Relaxed structures: La3Pd3As4

The amount of Zn in La3Pd3As4 was varied, by putting it in place of one Pd atom in cells of 40 and 20 atoms. In each cell the atoms and the lattice relaxed.

Zn substituting for Pd in La3Pd3As4 (I-43d), 8.33% Zn, relaxed in r2SCAN:
{"group": "P-4", "cell": {"a": 9.658, "c": 9.61}, "sites": [["As", "4h", 0.0778, 0.329, 0.5449], ["As", "4h", 0.0791, 0.171, 0.2055], ["As", "4h", 0.1694, 0.5797, 0.9527], ["As", "4h", 0.3318, 0.5788, 0.305], ["La", "1b", 0, 0, 0.5], ["La", "1c", 0.5, 0.5, 0], ["La", "2g", 0, 0.5, 0.2521], ["La", "4h", 0.123, 0.2498, 0.8762], ["La", "4h", 0.2466, 0.6306, 0.6278], ["Pd", "1a", 0, 0, 0], ["Pd", "2g", 0, 0.5, 0.749], ["Pd", "4h", 0.1268, 0.7513, 0.3732], ["Pd", "4h", 0.2495, 0.3784, 0.1226], ["Zn", "1d", 0.5, 0.5, 0.5]]}

Zn substituting for Pd in La3Pd3As4 (I-43d), 8.33% Zn, relaxed in PBEsol:
{"group": "P-4", "cell": {"a": 9.528, "c": 9.489}, "sites": [["As", "4h", 0.0809, 0.3313, 0.5429], ["As", "4h", 0.0818, 0.1688, 0.2071], ["As", "4h", 0.1674, 0.582, 0.9552], ["As", "4h", 0.3331, 0.5814, 0.3004], ["La", "1b", 0, 0, 0.5], ["La", "1c", 0.5, 0.5, 0], ["La", "2g", 0, 0.5, 0.2511], ["La", "4h", 0.1239, 0.2499, 0.8759], ["La", "4h", 0.2469, 0.6291, 0.6268], ["Pd", "1a", 0, 0, 0], ["Pd", "2g", 0, 0.5, 0.7492], ["Pd", "4h", 0.1259, 0.7509, 0.3736], ["Pd", "4h", 0.2501, 0.3778, 0.1241], ["Zn", "1d", 0.5, 0.5, 0.5]]}

Zn substituting for Pd in La3Pd3As4 (I-43d), 16.7% Zn, relaxed in r2SCAN:
{"group": "I-4", "cell": {"a": 9.666, "c": 9.597}, "sites": [["As", "8g", 0.0786, 0.3318, 0.9454], ["As", "8g", 0.0787, 0.1699, 0.2969], ["La", "2a", 0, 0, 0], ["La", "2c", 0, 0.5, 0.25], ["La", "8g", 0.1295, 0.2457, 0.6232], ["Pd", "2b", 0, 0, 0.5], ["Pd", "8g", 0.1228, 0.7493, 0.1249], ["Zn", "2d", 0, 0.5, 0.75]]}

Zn substituting for Pd in La3Pd3As4 (I-43d), 16.7% Zn, relaxed in PBEsol:
{"group": "I-4", "cell": {"a": 9.533, "c": 9.479}, "sites": [["As", "8g", 0.0815, 0.3331, 0.9495], ["As", "8g", 0.0817, 0.1675, 0.2947], ["La", "2a", 0, 0, 0], ["La", "2c", 0, 0.5, 0.25], ["La", "8g", 0.1287, 0.2462, 0.6239], ["Pd", "2b", 0, 0, 0.5], ["Pd", "8g", 0.1226, 0.749, 0.1242], ["Zn", "2d", 0, 0.5, 0.75]]}
